Relaxed structures: Y2GaInN4

One point defect at a time was put into Y2GaInN4: In-on-Ga antisite; In vacancy; Y interstitial. The perfect cell has 32 atoms. Its lattice was held, and the atoms relaxed.

A neutral In-on-Ga antisite in Y2GaInN4 (R-3m), 32-atom cell, relaxed in r2SCAN:
{"group": "R-3m", "cell": {"a": 6.71, "c": 31.467}, "sites": [["Ga", "9e", 0, 0.5, 0], ["In", "3a", 0, 0, 0], ["In", "3b", 0, 0, 0.5], ["In", "9d", 0, 0.5, 0.5], ["N", "6c", 0, 0, 0.1241], ["N", "6c", 0, 0, 0.3704], ["N", "18h", 0.0012, 0.5006, 0.1247], ["N", "18h", 0.0086, 0.5043, 0.3713], ["Y", "6c", 0, 0, 0.252], ["Y", "18h", 0.0014, 0.5007, 0.2522]]}

A neutral In-on-Ga antisite in Y2GaInN4 (R-3m), 32-atom cell, relaxed in PBEsol:
{"group": "R-3m", "cell": {"a": 6.691, "c": 31.187}, "sites": [["Ga", "9e", 0, 0.5, 0], ["In", "3a", 0, 0, 0], ["In", "3b", 0, 0, 0.5], ["In", "9d", 0, 0.5, 0.5], ["N", "6c", 0, 0, 0.1238], ["N", "6c", 0, 0, 0.3706], ["N", "18h", 0.0013, 0.5006, 0.1244], ["N", "18h", 0.0089, 0.5045, 0.3715], ["Y", "6c", 0, 0, 0.2519], ["Y", "18h", 0.0013, 0.5007, 0.2523]]}

A neutral In vacancy in Y2GaInN4 (R-3m), 32-atom cell, spin-polarized, relaxed in r2SCAN:
{"group": "R-3m", "cell": {"a": 6.71, "c": 31.467}, "sites": [["Ga", "3b", 0, 0, 0.5], ["Ga", "9d", 0, 0.5, 0.5], ["In", "9e", 0, 0.5, 0], ["N", "6c", 0, 0, 0.1299], ["N", "6c", 0, 0, 0.375], ["N", "18h", 0.0034, 0.5017, 0.1307], ["N", "18h", 0.0165, 0.5082, 0.3783], ["Y", "6c", 0, 0, 0.2447], ["Y", "18h", 0.0051, 0.5025, 0.75]]}

A neutral In vacancy in Y2GaInN4 (R-3m), 32-atom cell, spin-polarized, relaxed in PBEsol (doubtful):
{"group": "R-3m", "cell": {"a": 6.691, "c": 31.187}, "sites": [["Ga", "3b", 0, 0, 0.5], ["Ga", "9d", 0, 0.5, 0.5], ["In", "9e", 0, 0.5, 0], ["N", "6c", 0, 0, 0.1298], ["N", "6c", 0, 0, 0.3753], ["N", "18h", 0.0041, 0.502, 0.1308], ["N", "18h", 0.0153, 0.5077, 0.3787], ["Y", "6c", 0, 0, 0.245], ["Y", "18h", 0.0057, 0.5028, 0.7498]]}

A neutral Y interstitial in Y2GaInN4 (R-3m), 32-atom cell, relaxed in r2SCAN:
{"group": "C2", "cell": {"a": 11.621, "b": 6.71, "c": 11.181, "beta": 110.27}, "sites": [["Ga", "4c", 0.0961, 0.0162, 0.0327], ["Ga", "4c", 0.2304, 0.7285, 0.9888], ["In", "2b", 0, 0.0186, 0.5], ["In", "2b", 0, 0.5177, 0.5], ["In", "4c", 0.2492, 0.2684, 0.4994], ["N", "4c", 0.1153, 0.7716, 0.6191], ["N", "4c", 0.1156, 0.2634, 0.6206], ["N", "4c", 0.1172, 0.529, 0.8713], ["N", "4c", 0.127, 0.5177, 0.3764], ["N", "4c", 0.1299, 0.0211, 0.3756], ["N", "4c", 0.1462, 0.765, 0.1238], ["N", "4c", 0.1475, 0.2634, 0.1269], ["N", "4c", 0.1481, 0.0133, 0.8901], ["Y", "2a", 0, 0.5066, 0], ["Y", "4c", 0.0025, 0.2646, 0.2432], ["Y", "4c", 0.0082, 0.7735, 0.2481], ["Y", "4c", 0.2309, 0.518, 0.7341], ["Y", "4c", 0.2433, 0.015, 0.746]]}

A neutral Y interstitial in Y2GaInN4 (R-3m), 32-atom cell, relaxed in PBEsol:
{"group": "C2", "cell": {"a": 11.589, "b": 6.691, "c": 11.09, "beta": 110.38}, "sites": [["Ga", "4c", 0.0965, 0.0171, 0.0337], ["Ga", "4c", 0.2316, 0.7324, 0.9895], ["In", "2b", 0, 0.0183, 0.5], ["In", "2b", 0, 0.5173, 0.5], ["In", "4c", 0.2492, 0.2681, 0.4994], ["N", "4c", 0.1156, 0.7715, 0.6198], ["N", "4c", 0.1157, 0.2631, 0.6212], ["N", "4c", 0.1186, 0.5266, 0.8718], ["N", "4c", 0.1262, 0.5172, 0.3755], ["N", "4c", 0.1291, 0.0204, 0.3749], ["N", "4c", 0.1449, 0.7644, 0.1252], ["N", "4c", 0.1469, 0.2651, 0.1284], ["N", "4c", 0.1481, 0.0124, 0.8893], ["Y", "2a", 0, 0.5081, 0], ["Y", "4c", 0.0021, 0.2639, 0.2427], ["Y", "4c", 0.0074, 0.7729, 0.2479], ["Y", "4c", 0.2312, 0.5178, 0.7333], ["Y", "4c", 0.2435, 0.0153, 0.7452]]}
